Crystal record: BaSr3Sn4O12 (Pmm2)

This crystal was built from SrSnO3 (Imma) by replacing 25% of the Sr by Ba in an ordered pattern.

We optimised the atoms and lattice with plane-wave PBEsol in VASP, keeping the symmetry. We then ran the hybrid HSEsol (VASP) on the result. For comparison we relaxed it with the machine-learned potential SevenNet-l3i5.

Computing times, on virtual CPUs of a shared server
Method | k-points | One run
PBEsol (VASP) | 4×4×3 | 4.8 min on 2 CPUs
HSEsol (VASP) | 2×2×2 | 6.7 min on 8 CPUs
SevenNet-l3i5 | n/a | 1.3 s on 1 CPU
One run is the wall time to compute the 20-atom cell from scratch, at fixed geometry with those k-points, plus any analysis of its bands, orbitals and charges, which differs between methods.

data_BaSr3Sn4O12
_symmetry_space_group_name_H-M 'Pmm2'
_symmetry_Int_Tables_number 25
_cell_length_a 5.755
_cell_length_b 8.104
_cell_length_c 5.802
_cell_angle_alpha 90
_cell_angle_beta 90
_cell_angle_gamma 90
loop_
_atom_site_label
_atom_site_fract_x
_atom_site_fract_y
_atom_site_fract_z
O1 0.2424 0.2163 0.2425
O2 0.252 0.2923 0.7478
O3 0 0 0.5745
O4 0.5 0.5 0.0762
O5 0.5 0 0.9478
O6 0 0.5 0.4275
Ba1 0.5 0 0.4962
Sr1 0 0.5 0.9966
Sr2 0 0 0.0108
Sr3 0.5 0.5 0.5077
Sn1 0 0.252 0.5003
Sn2 0.5 0.2523 0.0004

At 0 K, SevenNet-l3i5 finds it unstable, with imaginary vibration at the zone centre (down to 60i cm⁻¹). Its PBEsol energy of mixing from SrSnO3 and BaSnO3 in the Imma structure is +8 meV/atom.

Property | Method and value
Band gap (eV) | PBEsol gives 1.62, HSEsol gives 3.07
Formation energy (eV/atom) | PBEsol gives −2.331, SevenNet-l3i5 gives −2.199
Volume per atom (Å³) | PBEsol gives 13.53, SevenNet-l3i5 gives 14.03
Harmonic-mean electron mass (m_e) | PBEsol gives 0.326

In PBEsol the gap is nearly direct in this ordered cell; the valence edge is mainly O p; the conduction edge is mainly Sn s and O p.

A sample of this composition has been made, with a cell that fits Pnma (Sales et al., 2014).